Relaxed structures: In2GaAlO6

In In2GaAlO6, one Al atom in 4 was replaced by Mg, Cd or Sn. All runs used one cell of 40 atoms, in which the atoms and the lattice relaxed.

Mg substituting for Al in In2GaAlO6 (R3), 1 in 4, relaxed in PBE (VASP):
{"group": "R3", "cell": {"a": 10.613, "c": 14.049}, "sites": [["Al", "9b", 0.0001, 0.4997, 0.6495], ["Ga", "3a", 0, 0, 0.8564], ["Ga", "9b", 0.0032, 0.5031, 0.8581], ["In", "3a", 0, 0, 0.1414], ["In", "3a", 0, 0, 0.3567], ["In", "9b", 0.0013, 0.5018, 0.1433], ["In", "9b", 0.0019, 0.5008, 0.3574], ["Mg", "3a", 0, 0, 0.6444], ["O", "9b", 0.0018, 0.337, 0.5857], ["O", "9b", 0.0042, 0.8314, 0.9184], ["O", "9b", 0.0061, 0.8275, 0.5801], ["O", "9b", 0.0304, 0.1957, 0.0806], ["O", "9b", 0.0307, 0.6959, 0.0779], ["O", "9b", 0.1422, 0.0017, 0.7531], ["O", "9b", 0.1654, 0.4697, 0.0804], ["O", "9b", 0.1681, 0.1586, 0.2492]]}

Cd substituting for Al in In2GaAlO6 (R3), 1 in 4, spin-polarized, relaxed in PBE (VASP):
{"group": "R3", "cell": {"a": 10.679, "c": 14.128}, "sites": [["Al", "9b", 0.1673, 0.8326, 0.9826], ["Cd", "3a", 0, 0, 0.6365], ["Ga", "3a", 0, 0, 0.8601], ["Ga", "9b", 0.0081, 0.504, 0.856], ["In", "3a", 0, 0, 0.1422], ["In", "3a", 0, 0, 0.3564], ["In", "9b", 0.1645, 0.8312, 0.4743], ["In", "9b", 0.1688, 0.3377, 0.6901], ["O", "9b", 0.0013, 0.3317, 0.92], ["O", "9b", 0.0046, 0.8325, 0.9193], ["O", "9b", 0.0059, 0.8128, 0.5788], ["O", "9b", 0.0069, 0.1486, 0.7591], ["O", "9b", 0.0308, 0.6959, 0.0766], ["O", "9b", 0.0321, 0.1956, 0.0811], ["O", "9b", 0.1658, 0.4707, 0.0815], ["O", "9b", 0.1672, 0.1564, 0.2489]]}

Sn substituting for Al in In2GaAlO6 (R3), 1 in 4, relaxed in PBE (VASP):
{"group": "R3", "cell": {"a": 10.707, "c": 14.099}, "sites": [["Al", "9b", 0.1678, 0.8318, 0.9825], ["Ga", "3a", 0, 0, 0.8659], ["Ga", "9b", 0.0067, 0.5018, 0.8557], ["In", "3a", 0, 0, 0.145], ["In", "3a", 0, 0, 0.3586], ["In", "9b", 0.167, 0.8324, 0.4745], ["In", "9b", 0.1712, 0.8284, 0.6919], ["O", "9b", 0.0022, 0.3292, 0.9179], ["O", "9b", 0.0029, 0.8298, 0.9179], ["O", "9b", 0.0042, 0.8261, 0.5807], ["O", "9b", 0.0057, 0.1448, 0.7514], ["O", "9b", 0.0311, 0.6944, 0.0784], ["O", "9b", 0.0346, 0.1949, 0.0805], ["O", "9b", 0.1644, 0.4694, 0.0809], ["O", "9b", 0.1681, 0.1594, 0.2497], ["Sn", "3a", 0, 0, 0.6447]]}
